Computed properties of Hg5STe4 (R3m)

Hg5STe4 was modelled from Cd5STe4 (R3m) by replacing Cd by Hg.

PBEsol: plane-wave DFT (VASP), gave the structure
PET-MAD-S 1.6: machine-learned potential, relaxed for itself

Computing times, on virtual CPUs of a shared server
Method | k-points | One run
PBEsol (VASP) | 8×8×8 | 3.2 min on 4 CPUs
PET-MAD-S 1.6 | n/a | under 1 s on 1 CPU
One run is the wall time to compute the 10-atom cell from scratch, at fixed geometry with those k-points, plus any analysis of its bands, orbitals and charges, which differs between methods.

The density of states is a broadened average over interpolated bands, and can be 20% or more from the value at the Fermi level itself. The orbitals' densities at the program's own Fermi level add up to more than the PBEsol density of states. Two such values in three are over 10% too low, and some by half. The formation energy's elemental references include the S8 molecule.

Property | PBEsol | PET-MAD-S 1.6
Formation energy (eV/atom) | −0.127 | −0.188
Volume per atom (Å³) | 32.71 | 33.64
Density of states at E_F (states/eV per atom) | 0.05 | n/a

It has no band gap in PBEsol.

At 0 K, PET-MAD-S 1.6 finds a vibration that is very soft or unstable.

The crystal is trigonal, R3m (No. 160, hexagonal axes), with a = 4.524 Å, c = 55.368 Å. Its sites are S 3a (0, 0, 0.0507); Hg 3a (0, 0, 0.0047), 3a (0, 0, 0.3953), 3a (0, 0, 0.7978), 3a (0, 0, 0.2002), 3a (0, 0, 0.6026); Te 3a (0, 0, 0.4464), 3a (0, 0, 0.8485), 3a (0, 0, 0.2508), 3a (0, 0, 0.6531).